Relaxed structures: YRh2

In YRh2, every Y atom was replaced by La, Gd or Lu. Each began in the structure of YRh2, and the atoms and the lattice relaxed within its symmetry.

YRh2 (Fd-3m), relaxed in PBE (CP2K):
{"group": "Fd-3m", "origin": 2, "cell": {"a": 7.564}, "sites": [["Rh", "16c", 0, 0, 0], ["Y", "8b", 0.125, 0.125, 0.625]]}

LaRh2 (Fd-3m), relaxed in PBEsol (VASP):
{"group": "Fd-3m", "origin": 2, "cell": {"a": 7.578}, "sites": [["La", "8b", 0.125, 0.125, 0.625], ["Rh", "16c", 0, 0, 0]]}

GdRh2 (Fd-3m), spin-polarized, relaxed in PBEsol (VASP):
{"group": "Fd-3m", "origin": 2, "cell": {"a": 7.462}, "sites": [["Gd", "8b", 0.125, 0.125, 0.625], ["Rh", "16c", 0, 0, 0]]}

LuRh2 (Fd-3m), relaxed in PBE (CP2K):
{"group": "Fd-3m", "origin": 2, "cell": {"a": 7.488}, "sites": [["Lu", "8b", 0.125, 0.125, 0.625], ["Rh", "16c", 0, 0, 0]]}

LaRh2 (Fd-3m), held on the lattice of YRh2, relaxed in PBEsol (VASP):
{"group": "Fd-3m", "origin": 2, "cell": {"a": 7.442}, "sites": [["La", "8b", 0.125, 0.125, 0.625], ["Rh", "16c", 0, 0, 0]]}
